Relaxed structures: GeGaSbTe4

Sheets with different numbers of (0001) layers were taken from layered GeGaSbTe4, stacked as in the bulk. Indices refer to the conventional cell of the ordered crystal (R3m). Each sheet stands free in vacuum, and its atoms and in-plane lattice relaxed.

A sheet of GeGaSbTe4 (R3m), 1 layer, relaxed in rVV10:
7
Lattice="4.1465 0 0 -2.0733 3.591 0 0 0 24.0866" pbc="T T F"
Te 2.073 1.197 6.483
Ge 0 0 8.061
Te 0 2.394 9.928
Te 2.073 1.197 12.272
Sb 0 0 14.113
Ga 0 2.394 16.25
Te 2.073 1.197 17.62

A sheet of GeGaSbTe4 (R3m), 2 layers, relaxed in rVV10:
14
Lattice="4.1652 0 0 -2.0826 3.6072 0 0 0 37.9685" pbc="T T F"
Te 2.083 1.202 6.482
Ge 0 0 8.055
Te 0 2.405 9.949
Te 2.083 1.202 12.264
Sb 0 0 14.107
Ga 0 2.405 16.208
Te 2.083 1.202 17.602
Te 0 0 20.354
Ge 0 2.405 21.976
Te 2.083 1.202 23.801
Te 0 0 26.187
Sb 0 2.405 28.015
Ga 2.083 1.202 30.131
Te 0 0 31.496
